Relaxed structures: Ni2Ge

In Ni2Ge, every Ni atom was replaced by Co, Pd or Pt. Each began in the structure of Ni2Ge, and the atoms and the lattice relaxed within its symmetry.

Co2Ge (P63/mmc), unstable to distortion according to a learned potential, relaxed in r2SCAN (VASP):
{"group": "P6_3/mmc", "cell": {"a": 3.957, "c": 4.941}, "sites": [["Co", "2a", 0, 0, 0], ["Co", "2d", "1/3", "2/3", 0.75], ["Ge", "2c", "1/3", "2/3", 0.25]]}

Pt2Ge (P63/mmc), unstable to distortion according to a learned potential, relaxed in r2SCAN (VASP):
{"group": "P6_3/mmc", "cell": {"a": 4.173, "c": 6.252}, "sites": [["Ge", "2c", "1/3", "2/3", 0.25], ["Pt", "2a", 0, 0, 0], ["Pt", "2d", "1/3", "2/3", 0.75]]}

Pt2Ge (P63/mmc), held on the lattice of Ni2Ge, relaxed in r2SCAN (VASP):
{"group": "P6_3/mmc", "cell": {"a": 3.981, "c": 5.031}, "sites": [["Ge", "2c", "1/3", "2/3", 0.25], ["Pt", "2a", 0, 0, 0], ["Pt", "2d", "1/3", "2/3", 0.75]]}
